Relaxed structures: CF5NS2

Hydrostatic pressure was applied to CF5NS2. The atoms and the lattice relaxed at each pressure.

CF5NS2 (P-1), relaxed in HSE06+D3 (VASP):
{"group": "P-1", "cell": {"a": 4.842, "b": 7.323, "c": 7.945, "alpha": 96.8, "beta": 90.22, "gamma": 90.54}, "sites": [["C", "2i", 0.1364, 0.4892, 0.2201], ["F", "2i", 0.1462, 0.8597, 0.353], ["F", "2i", 0.25, 0.9055, 0.088], ["F", "2i", 0.348, 0.2346, 0.89], ["F", "2i", 0.4504, 0.2813, 0.6245], ["F", "2i", 0.4637, 0.0027, 0.7025], ["N", "2i", 0.252, 0.6084, 0.1514], ["S", "2i", 0.014, 0.6708, 0.7103], ["S", "2i", 0.3959, 0.8071, 0.2288]]}

CF5NS2 (P-1), relaxed in rev-vdW-DF2 (Quantum ESPRESSO):
{"group": "P-1", "cell": {"a": 4.814, "b": 7.259, "c": 7.832, "alpha": 96.78, "beta": 90.66, "gamma": 90.06}, "sites": [["C", "2i", 0.1272, 0.4862, 0.2188], ["F", "2i", 0.1306, 0.8604, 0.3558], ["F", "2i", 0.2375, 0.9119, 0.083], ["F", "2i", 0.35, 0.234, 0.8946], ["F", "2i", 0.4546, 0.2872, 0.6215], ["F", "2i", 0.4697, 0.9985, 0.698], ["N", "2i", 0.2406, 0.6043, 0.1427], ["S", "2i", 0.0224, 0.675, 0.705], ["S", "2i", 0.3874, 0.8075, 0.2275]]}

CF5NS2 (P-1), relaxed in r2SCAN+D3(BJ) (VASP):
{"group": "P-1", "cell": {"a": 4.712, "b": 7.156, "c": 7.675, "alpha": 83.2, "beta": 89.66, "gamma": 89.59}, "sites": [["C", "2i", 0.1289, 0.4862, 0.7809], ["F", "2i", 0.128, 0.8638, 0.6438], ["F", "2i", 0.2424, 0.9129, 0.9195], ["F", "2i", 0.3393, 0.2338, 0.1066], ["F", "2i", 0.4519, 0.2845, 0.3828], ["F", "2i", 0.4675, 0.9958, 0.3029], ["N", "2i", 0.2475, 0.6051, 0.8562], ["S", "2i", 0.0252, 0.675, 0.2937], ["S", "2i", 0.391, 0.8087, 0.7718]]}

CF5NS2 (P-1), relaxed in PBEsol+D3 (SIESTA):
{"group": "P-1", "cell": {"a": 4.627, "b": 6.891, "c": 7.421, "alpha": 83.63, "beta": 88.69, "gamma": 87.35}, "sites": [["C", "2i", 0.13, 0.4796, 0.7791], ["F", "2i", 0.1192, 0.8653, 0.6394], ["F", "2i", 0.2359, 0.9182, 0.9287], ["F", "2i", 0.3189, 0.2329, 0.1062], ["F", "2i", 0.4351, 0.2889, 0.3958], ["F", "2i", 0.472, 0.9836, 0.3088], ["N", "2i", 0.2694, 0.5935, 0.8612], ["S", "2i", 0.0461, 0.6804, 0.2982], ["S", "2i", 0.3973, 0.8083, 0.7706]]}

CF5NS2 (P-1), at 1.5 GPa, relaxed in HSE06+D3 (VASP):
{"group": "P-1", "cell": {"a": 4.687, "b": 7.055, "c": 7.566, "alpha": 83.77, "beta": 89.26, "gamma": 88.78}, "sites": [["C", "2i", 0.1308, 0.484, 0.7787], ["F", "2i", 0.1355, 0.8648, 0.6433], ["F", "2i", 0.2412, 0.9103, 0.9216], ["F", "2i", 0.3384, 0.2354, 0.1059], ["F", "2i", 0.4432, 0.2826, 0.3848], ["F", "2i", 0.4672, 0.9946, 0.2986], ["N", "2i", 0.2569, 0.6028, 0.8508], ["S", "2i", 0.032, 0.6761, 0.2938], ["S", "2i", 0.3954, 0.8084, 0.7716]]}

CF5NS2 (P-1), at 1.5 GPa, relaxed in rev-vdW-DF2 (Quantum ESPRESSO):
{"group": "P-1", "cell": {"a": 4.663, "b": 7.022, "c": 7.499, "alpha": 83.6, "beta": 89.2, "gamma": 88.2}, "sites": [["C", "2i", 0.1272, 0.4819, 0.78], ["F", "2i", 0.122, 0.8658, 0.6418], ["F", "2i", 0.2369, 0.9146, 0.9265], ["F", "2i", 0.3315, 0.2353, 0.1043], ["F", "2i", 0.4448, 0.2867, 0.3897], ["F", "2i", 0.4707, 0.9903, 0.3036], ["N", "2i", 0.255, 0.5983, 0.8584], ["S", "2i", 0.0384, 0.6782, 0.2969], ["S", "2i", 0.3925, 0.8086, 0.7721]]}

CF5NS2 (P-1), at 1.5 GPa, relaxed in r2SCAN+D3(BJ) (VASP):
{"group": "P-1", "cell": {"a": 4.594, "b": 6.968, "c": 7.408, "alpha": 83.54, "beta": 89.41, "gamma": 88.15}, "sites": [["C", "2i", 0.1282, 0.4826, 0.7798], ["F", "2i", 0.1221, 0.8679, 0.6413], ["F", "2i", 0.2396, 0.9154, 0.9268], ["F", "2i", 0.3269, 0.235, 0.1045], ["F", "2i", 0.4432, 0.2848, 0.3909], ["F", "2i", 0.4678, 0.9896, 0.3038], ["N", "2i", 0.257, 0.6003, 0.8571], ["S", "2i", 0.0377, 0.6781, 0.2956], ["S", "2i", 0.3943, 0.8094, 0.7718]]}

CF5NS2 (P-1), at 1.5 GPa, relaxed in PBEsol+D3 (SIESTA):
{"group": "P-1", "cell": {"a": 4.572, "b": 6.746, "c": 7.249, "alpha": 84.54, "beta": 88.65, "gamma": 85.92}, "sites": [["C", "2i", 0.1314, 0.4753, 0.7773], ["F", "2i", 0.1173, 0.8663, 0.6386], ["F", "2i", 0.2396, 0.9167, 0.9348], ["F", "2i", 0.3058, 0.2372, 0.1084], ["F", "2i", 0.4282, 0.2913, 0.4053], ["F", "2i", 0.473, 0.9812, 0.308], ["N", "2i", 0.2854, 0.5862, 0.8576], ["S", "2i", 0.0592, 0.6832, 0.2957], ["S", "2i", 0.403, 0.8058, 0.7692]]}

CF5NS2 (P-1), at 3 GPa, relaxed in HSE06+D3 (VASP):
{"group": "P-1", "cell": {"a": 4.607, "b": 6.898, "c": 7.358, "alpha": 84.34, "beta": 89.14, "gamma": 87.45}, "sites": [["C", "2i", 0.1304, 0.48, 0.7776], ["F", "2i", 0.1291, 0.8666, 0.642], ["F", "2i", 0.2403, 0.911, 0.9276], ["F", "2i", 0.328, 0.2373, 0.1066], ["F", "2i", 0.4389, 0.2838, 0.3932], ["F", "2i", 0.4707, 0.9905, 0.2995], ["N", "2i", 0.2669, 0.5974, 0.85], ["S", "2i", 0.0439, 0.679, 0.2941], ["S", "2i", 0.3975, 0.8078, 0.7707]]}

CF5NS2 (P-1), at 3 GPa, relaxed in rev-vdW-DF2 (Quantum ESPRESSO):
{"group": "P-1", "cell": {"a": 4.592, "b": 6.874, "c": 7.312, "alpha": 84.21, "beta": 89.01, "gamma": 86.92}, "sites": [["C", "2i", 0.1288, 0.4782, 0.7787], ["F", "2i", 0.119, 0.8679, 0.6411], ["F", "2i", 0.2397, 0.9148, 0.9325], ["F", "2i", 0.3187, 0.2381, 0.1058], ["F", "2i", 0.4385, 0.2884, 0.3982], ["F", "2i", 0.4709, 0.9869, 0.3042], ["N", "2i", 0.2675, 0.5929, 0.8571], ["S", "2i", 0.0491, 0.6808, 0.2966], ["S", "2i", 0.3974, 0.8075, 0.7711]]}

CF5NS2 (P-1), at 3 GPa, relaxed in r2SCAN+D3(BJ) (VASP):
{"group": "P-1", "cell": {"a": 4.534, "b": 6.834, "c": 7.244, "alpha": 84.14, "beta": 89.25, "gamma": 86.93}, "sites": [["C", "2i", 0.1295, 0.4793, 0.7784], ["F", "2i", 0.1196, 0.8698, 0.6405], ["F", "2i", 0.2422, 0.9156, 0.932], ["F", "2i", 0.3154, 0.2377, 0.106], ["F", "2i", 0.4373, 0.2862, 0.3987], ["F", "2i", 0.4681, 0.9866, 0.3042], ["N", "2i", 0.2688, 0.5955, 0.8554], ["S", "2i", 0.0481, 0.6802, 0.2949], ["S", "2i", 0.3989, 0.8084, 0.7707]]}

CF5NS2 (P-1), at 3 GPa, relaxed in PBEsol+D3 (SIESTA):
{"group": "P-1", "cell": {"a": 4.529, "b": 6.654, "c": 7.117, "alpha": 85.22, "beta": 88.8, "gamma": 84.99}, "sites": [["C", "2i", 0.1328, 0.4726, 0.776], ["F", "2i", 0.1159, 0.8671, 0.6377], ["F", "2i", 0.2427, 0.9161, 0.9392], ["F", "2i", 0.2964, 0.2401, 0.1087], ["F", "2i", 0.4232, 0.293, 0.4116], ["F", "2i", 0.473, 0.9798, 0.3072], ["N", "2i", 0.2961, 0.5817, 0.855], ["S", "2i", 0.0664, 0.6853, 0.2938], ["S", "2i", 0.4073, 0.8041, 0.7684]]}

CF5NS2 (P-1), at 4.5 GPa, relaxed in HSE06+D3 (VASP):
{"group": "P-1", "cell": {"a": 4.551, "b": 6.791, "c": 7.224, "alpha": 84.72, "beta": 89.19, "gamma": 86.56}, "sites": [["C", "2i", 0.13, 0.4772, 0.777], ["F", "2i", 0.1244, 0.8682, 0.641], ["F", "2i", 0.2403, 0.9119, 0.9314], ["F", "2i", 0.3207, 0.2388, 0.1069], ["F", "2i", 0.4363, 0.2851, 0.3987], ["F", "2i", 0.4726, 0.9879, 0.3002], ["N", "2i", 0.2735, 0.5939, 0.8493], ["S", "2i", 0.052, 0.6813, 0.2934], ["S", "2i", 0.399, 0.8073, 0.77]]}

CF5NS2 (P-1), at 4.5 GPa, relaxed in rev-vdW-DF2 (Quantum ESPRESSO):
{"group": "P-1", "cell": {"a": 4.543, "b": 6.763, "c": 7.181, "alpha": 85.02, "beta": 89.15, "gamma": 85.71}, "sites": [["C", "2i", 0.1312, 0.4748, 0.7774], ["F", "2i", 0.117, 0.8682, 0.6397], ["F", "2i", 0.2426, 0.9143, 0.9361], ["F", "2i", 0.3073, 0.2404, 0.1078], ["F", "2i", 0.4323, 0.2902, 0.4058], ["F", "2i", 0.4723, 0.9849, 0.3044], ["N", "2i", 0.2815, 0.5878, 0.8535], ["S", "2i", 0.0586, 0.6836, 0.2926], ["S", "2i", 0.4023, 0.8059, 0.7692]]}

CF5NS2 (P-1), at 4.5 GPa, relaxed in r2SCAN+D3(BJ) (VASP):
{"group": "P-1", "cell": {"a": 4.489, "b": 6.741, "c": 7.126, "alpha": 84.68, "beta": 89.26, "gamma": 86.01}, "sites": [["C", "2i", 0.131, 0.4766, 0.7773], ["F", "2i", 0.1179, 0.8706, 0.6393], ["F", "2i", 0.2437, 0.9154, 0.9355], ["F", "2i", 0.3067, 0.2395, 0.1068], ["F", "2i", 0.432, 0.2873, 0.4045], ["F", "2i", 0.4687, 0.9846, 0.3043], ["N", "2i", 0.2786, 0.5916, 0.8533], ["S", "2i", 0.0556, 0.6822, 0.2931], ["S", "2i", 0.4025, 0.8073, 0.7696]]}

CF5NS2 (P-1), at 4.5 GPa, relaxed in PBEsol+D3 (SIESTA):
{"group": "P-1", "cell": {"a": 4.496, "b": 6.594, "c": 7.017, "alpha": 85.47, "beta": 88.86, "gamma": 84.43}, "sites": [["C", "2i", 0.1332, 0.4712, 0.7746], ["F", "2i", 0.1145, 0.8687, 0.6373], ["F", "2i", 0.2434, 0.915, 0.9432], ["F", "2i", 0.2909, 0.2418, 0.1079], ["F", "2i", 0.4199, 0.2927, 0.4155], ["F", "2i", 0.4735, 0.978, 0.3057], ["N", "2i", 0.3021, 0.5788, 0.8536], ["S", "2i", 0.0713, 0.6856, 0.2944], ["S", "2i", 0.4094, 0.8035, 0.7686]]}

CF5NS2 (P-1), at 6 GPa, relaxed in HSE06+D3 (VASP):
{"group": "P-1", "cell": {"a": 4.505, "b": 6.709, "c": 7.12, "alpha": 84.82, "beta": 89.13, "gamma": 85.97}, "sites": [["C", "2i", 0.1302, 0.4757, 0.7764], ["F", "2i", 0.1224, 0.8703, 0.6404], ["F", "2i", 0.2402, 0.9123, 0.9348], ["F", "2i", 0.3147, 0.2397, 0.1062], ["F", "2i", 0.4326, 0.2847, 0.4022], ["F", "2i", 0.4727, 0.9849, 0.2998], ["N", "2i", 0.2787, 0.5913, 0.8492], ["S", "2i", 0.0573, 0.6817, 0.2943], ["S", "2i", 0.4009, 0.8075, 0.7701]]}

CF5NS2 (P-1), at 6 GPa, relaxed in rev-vdW-DF2 (Quantum ESPRESSO):
{"group": "P-1", "cell": {"a": 4.504, "b": 6.691, "c": 7.074, "alpha": 85.15, "beta": 89.03, "gamma": 85.15}, "sites": [["C", "2i", 0.1323, 0.4736, 0.7763], ["F", "2i", 0.1163, 0.8704, 0.6393], ["F", "2i", 0.2435, 0.9141, 0.9401], ["F", "2i", 0.301, 0.2416, 0.1071], ["F", "2i", 0.4278, 0.2895, 0.4097], ["F", "2i", 0.4716, 0.9822, 0.3036], ["N", "2i", 0.2878, 0.5852, 0.8528], ["S", "2i", 0.063, 0.6832, 0.294], ["S", "2i", 0.4051, 0.8059, 0.7694]]}

CF5NS2 (P-1), at 6 GPa, relaxed in r2SCAN+D3(BJ) (VASP):
{"group": "P-1", "cell": {"a": 4.455, "b": 6.671, "c": 7.027, "alpha": 84.93, "beta": 89.2, "gamma": 85.39}, "sites": [["C", "2i", 0.132, 0.4751, 0.7762], ["F", "2i", 0.1169, 0.8722, 0.6387], ["F", "2i", 0.2445, 0.9152, 0.9388], ["F", "2i", 0.3008, 0.2408, 0.1066], ["F", "2i", 0.428, 0.2874, 0.4086], ["F", "2i", 0.4687, 0.9826, 0.3038], ["N", "2i", 0.2852, 0.5888, 0.8521], ["S", "2i", 0.0605, 0.6825, 0.2933], ["S", "2i", 0.405, 0.807, 0.7694]]}

CF5NS2 (P-1), at 6 GPa, relaxed in PBEsol+D3 (SIESTA):
{"group": "P-1", "cell": {"a": 4.458, "b": 6.538, "c": 6.942, "alpha": 85.79, "beta": 89.05, "gamma": 83.87}, "sites": [["C", "2i", 0.1341, 0.4692, 0.7742], ["F", "2i", 0.1125, 0.8693, 0.6364], ["F", "2i", 0.2455, 0.9153, 0.945], ["F", "2i", 0.2844, 0.2435, 0.1082], ["F", "2i", 0.4173, 0.2944, 0.4192], ["F", "2i", 0.473, 0.9775, 0.3063], ["N", "2i", 0.3078, 0.5763, 0.8523], ["S", "2i", 0.0747, 0.6877, 0.2922], ["S", "2i", 0.4118, 0.8024, 0.7678]]}
